Relaxed structures: Cd2SSe

In Cd2SSe, one S atom in 8 was replaced by Cl or I. All runs used one cell of 32 atoms, in which the atoms and the lattice relaxed.

Cl substituting for S in Cd2SSe (P4/mmm), 1 in 8, relaxed in PBEsol:
{"group": "I4/mmm", "cell": {"a": 11.063, "c": 11.093}, "sites": [["Cd", "4d", 0, 0.5, 0.25], ["Cd", "4e", 0, 0, 0.2615], ["Cd", "8f", 0.25, 0.25, 0.25], ["Cd", "8i", 0, 0.2612, 0], ["Cd", "8j", 0, 0.2503, 0.5], ["Cl", "2a", 0, 0, 0], ["S", "2b", 0, 0, 0.5], ["S", "4c", 0, 0.5, 0], ["S", "8h", 0.248, 0.248, 0], ["Se", "16n", 0, 0.2484, 0.2482]]}

I substituting for S in Cd2SSe (P4/mmm), 1 in 8, relaxed in PBEsol:
{"group": "I4/mmm", "cell": {"a": 11.144, "c": 11.134}, "sites": [["Cd", "4d", 0, 0.5, 0.25], ["Cd", "4e", 0, 0, 0.269], ["Cd", "8f", 0.25, 0.25, 0.25], ["Cd", "8i", 0, 0.2692, 0], ["Cd", "8j", 0, 0.2499, 0.5], ["I", "2a", 0, 0, 0], ["S", "2b", 0, 0, 0.5], ["S", "4c", 0, 0.5, 0], ["S", "8h", 0.2476, 0.2476, 0.5], ["Se", "16n", 0, 0.25, 0.2484]]}
